Relaxed structures: Hf2SnS4Se2

In Hf2SnS4Se2, every Sn atom was replaced by Ti or Zr. Each began in the structure of Hf2SnS4Se2, and the atoms and the lattice relaxed within its symmetry.

Hf2TiS4Se2 (P3m1), relaxed in r2SCAN+D3(BJ):
{"group": "P3m1", "cell": {"a": 3.606, "c": 17.801}, "sites": [["Hf", "1a", 0, 0, 0.3308], ["Hf", "1a", 0, 0, 0.6754], ["S", "1b", "1/3", "2/3", 0.4121], ["S", "1b", "1/3", "2/3", 0.7553], ["S", "1c", "2/3", "1/3", 0.2496], ["S", "1c", "2/3", "1/3", 0.9215], ["Se", "1b", "1/3", "2/3", 0.0791], ["Se", "1c", "2/3", "1/3", 0.5834], ["Ti", "1a", 0, 0, 0.9927]]}

Hf2TiS4Se2 (P3m1), relaxed in rVV10:
{"group": "P3m1", "cell": {"a": 3.647, "c": 17.793}, "sites": [["Hf", "1a", 0, 0, 0.3311], ["Hf", "1a", 0, 0, 0.6755], ["S", "1b", "1/3", "2/3", 0.4135], ["S", "1b", "1/3", "2/3", 0.7563], ["S", "1c", "2/3", "1/3", 0.2487], ["S", "1c", "2/3", "1/3", 0.9206], ["Se", "1b", "1/3", "2/3", 0.0808], ["Se", "1c", "2/3", "1/3", 0.5815], ["Ti", "1a", 0, 0, 0.992]]}

Hf2TiS4Se2 (P3m1), relaxed in HSE06+D3(BJ):
{"group": "P3m1", "cell": {"a": 3.563, "c": 17.184}, "sites": [["Hf", "1a", 0, 0, 0.3307], ["Hf", "1a", 0, 0, 0.6752], ["S", "1b", "1/3", "2/3", 0.4156], ["S", "1b", "1/3", "2/3", 0.7589], ["S", "1c", "2/3", "1/3", 0.2458], ["S", "1c", "2/3", "1/3", 0.9191], ["Se", "1b", "1/3", "2/3", 0.0821], ["Se", "1c", "2/3", "1/3", 0.5794], ["Ti", "1a", 0, 0, 0.9932]]}

Hf2ZrS4Se2 (P3m1), relaxed in r2SCAN+D3(BJ):
{"group": "P3m1", "cell": {"a": 3.682, "c": 17.941}, "sites": [["Hf", "1a", 0, 0, 0.3334], ["Hf", "1a", 0, 0, 0.6721], ["S", "1b", "1/3", "2/3", 0.4121], ["S", "1b", "1/3", "2/3", 0.7494], ["S", "1c", "2/3", "1/3", 0.2547], ["S", "1c", "2/3", "1/3", 0.9159], ["Se", "1b", "1/3", "2/3", 0.0856], ["Se", "1c", "2/3", "1/3", 0.5825], ["Zr", "1a", 0, 0, 0.9944]]}

Hf2ZrS4Se2 (P3m1), relaxed in rVV10:
{"group": "P3m1", "cell": {"a": 3.72, "c": 17.9}, "sites": [["Hf", "1a", 0, 0, 0.3335], ["Hf", "1a", 0, 0, 0.6724], ["S", "1b", "1/3", "2/3", 0.4134], ["S", "1b", "1/3", "2/3", 0.7508], ["S", "1c", "2/3", "1/3", 0.2535], ["S", "1c", "2/3", "1/3", 0.9146], ["Se", "1b", "1/3", "2/3", 0.0872], ["Se", "1c", "2/3", "1/3", 0.5806], ["Zr", "1a", 0, 0, 0.9939]]}

Hf2ZrS4Se2 (P3m1), relaxed in HSE06+D3(BJ):
{"group": "P3m1", "cell": {"a": 3.641, "c": 17.323}, "sites": [["Hf", "1a", 0, 0, 0.3332], ["Hf", "1a", 0, 0, 0.6722], ["S", "1b", "1/3", "2/3", 0.4153], ["S", "1b", "1/3", "2/3", 0.7531], ["S", "1c", "2/3", "1/3", 0.251], ["S", "1c", "2/3", "1/3", 0.913], ["Se", "1b", "1/3", "2/3", 0.0888], ["Se", "1c", "2/3", "1/3", 0.5789], ["Zr", "1a", 0, 0, 0.9945]]}

Hf2TiS4Se2 (P3m1), held on the lattice of Hf2SnS4Se2, relaxed in r2SCAN+D3(BJ):
{"group": "P3m1", "cell": {"a": 3.686, "c": 18.054}, "sites": [["Hf", "1a", 0, 0, 0.3307], ["Hf", "1a", 0, 0, 0.6756], ["S", "1b", "1/3", "2/3", 0.409], ["S", "1b", "1/3", "2/3", 0.7526], ["S", "1c", "2/3", "1/3", 0.2523], ["S", "1c", "2/3", "1/3", 0.9243], ["Se", "1b", "1/3", "2/3", 0.0765], ["Se", "1c", "2/3", "1/3", 0.5865], ["Ti", "1a", 0, 0, 0.9925]]}

Hf2TiS4Se2 (P3m1), held on the lattice of Hf2SnS4Se2, relaxed in rVV10:
{"group": "P3m1", "cell": {"a": 3.739, "c": 17.959}, "sites": [["Hf", "1a", 0, 0, 0.331], ["Hf", "1a", 0, 0, 0.6755], ["S", "1b", "1/3", "2/3", 0.4105], ["S", "1b", "1/3", "2/3", 0.7534], ["S", "1c", "2/3", "1/3", 0.2515], ["S", "1c", "2/3", "1/3", 0.9236], ["Se", "1b", "1/3", "2/3", 0.0785], ["Se", "1c", "2/3", "1/3", 0.5842], ["Ti", "1a", 0, 0, 0.9918]]}

Hf2TiS4Se2 (P3m1), held on the lattice of Hf2SnS4Se2, relaxed in HSE06+D3(BJ):
{"group": "P3m1", "cell": {"a": 3.649, "c": 17.415}, "sites": [["Hf", "1a", 0, 0, 0.3307], ["Hf", "1a", 0, 0, 0.6753], ["S", "1b", "1/3", "2/3", 0.4125], ["S", "1b", "1/3", "2/3", 0.7558], ["S", "1c", "2/3", "1/3", 0.2489], ["S", "1c", "2/3", "1/3", 0.922], ["Se", "1b", "1/3", "2/3", 0.0794], ["Se", "1c", "2/3", "1/3", 0.5824], ["Ti", "1a", 0, 0, 0.993]]}
